Computed properties of GeNiSi (Pnma)

GeNiSi was built from TiRuSi (Pnma) by replacing Ti by Ge, then replacing Ru by Ni.

r2SCAN: meta-GGA DFT (VASP), gave the structure
PBEsol: plane-wave DFT (GPAW), relaxed for itself
PET-OMat-S: machine-learned potential, relaxed for itself

Computing times, on virtual CPUs of a shared Intel Xeon server
Method | k-points | One run
r2SCAN (VASP) | 5×7×5 | not given
PBEsol (GPAW) | 5×7×5 | 8.8 min on 4 CPUs
TASK (VASP) | 5×7×5 | not given
PET-OMat-S | n/a | under 1 s on 1 CPU
One run is the wall time to compute the 12-atom cell from scratch, at fixed geometry with those k-points, plus any analysis of its bands, orbitals and charges, which differs between methods.

The properties listed below are for a state with no moment on Ni. The density of states is a broadened average over interpolated bands, and can be 20% or more from the value at the Fermi level itself.

The crystal is orthorhombic, Pnma (No. 62), with a = 6.215 Å, b = 4.350 Å, c = 6.241 Å. Its sites are Si 4c (0.391, 1/4, 0.129); Ge 4c (0.099, 1/4, 0.866); Ni 4c (0.241, 1/4, 0.492).

At 0 K, PET-OMat-S finds no imaginary vibration in a supercell of 24 atoms.

Property | r2SCAN | PBEsol | PET-OMat-S
Formation energy (eV/atom) | −0.074 | −0.214 | −0.122
Volume per atom (Å³) | 14.06 | 13.98 | 14.34
Bulk modulus (GPa) | n/a | n/a | 119
Density of states within 0.4 eV of E_F (states/eV per atom) | 0.30 | 0.31 | n/a

It has no band gap in r2SCAN.